Relaxed structures: CuCr2Se4

A uniaxial stress strained CuCr2Se4 along [111]. Positive strain is tensile. The atoms and the rest of the lattice relaxed, so that the only stress is the imposed one.

CuCr2Se4 (Fd-3m), spin-polarized, relaxed in PBEsol (VASP):
{"group": "Fd-3m", "origin": 2, "cell": {"a": 10.223}, "sites": [["Cr", "16d", 0, 0, 0.5], ["Cu", "8a", 0.125, 0.125, 0.125], ["Se", "32e", 0.0073, 0.0073, 0.7427]]}

CuCr2Se4 (Fd-3m), -0.75% uniaxial strain along [111], spin-polarized, relaxed in PBEsol (VASP):
{"group": "C2/m", "cell": {"a": 12.441, "b": 7.247, "c": 7.199, "beta": 124.81}, "sites": [["Cr", "2b", 0, 0.5, 0], ["Cr", "2d", 0, 0.5, 0.5], ["Cr", "4e", 0.25, 0.25, 0], ["Cu", "4i", 0.1242, 0, 0.3759], ["Se", "4i", 0.2427, 0.5, 0.7572], ["Se", "4i", 0.2428, 0.5, 0.2281], ["Se", "8j", 0.0073, 0.2646, 0.7572]]}

CuCr2Se4 (Fd-3m), -1.5% uniaxial strain along [111], spin-polarized, relaxed in PBEsol (VASP):
{"group": "C2/m", "cell": {"a": 12.361, "b": 7.266, "c": 7.169, "beta": 124.35}, "sites": [["Cr", "2b", 0, 0.5, 0], ["Cr", "2d", 0, 0.5, 0.5], ["Cr", "4e", 0.25, 0.25, 0], ["Cu", "4i", 0.1233, 0, 0.3766], ["Se", "4i", 0.2428, 0.5, 0.7572], ["Se", "4i", 0.2429, 0.5, 0.2282], ["Se", "8j", 0.0074, 0.2645, 0.7571]]}

CuCr2Se4 (Fd-3m), -2.25% uniaxial strain along [111], spin-polarized, relaxed in PBEsol (VASP):
{"group": "R-3m", "cell": {"a": 7.284, "c": 17.309}, "sites": [["Cr", "3a", 0, 0, 0], ["Cr", "9d", 0, 0.5, 0.5], ["Cu", "6c", 0, 0, 0.3775], ["Se", "6c", 0, 0, 0.2429], ["Se", "18h", 0.0192, 0.5096, 0.7526]]}

CuCr2Se4 (Fd-3m), -2.25% uniaxial strain along [111], other dimensions held, spin-polarized, relaxed in PBEsol (VASP):
{"group": "R-3m", "cell": {"a": 7.229, "c": 17.309}, "sites": [["Cr", "3a", 0, 0, 0], ["Cr", "9d", 0, 0.5, 0.5], ["Cu", "6c", 0, 0, 0.377], ["Se", "6c", 0, 0, 0.243], ["Se", "18h", 0.0187, 0.5094, 0.7525]]}
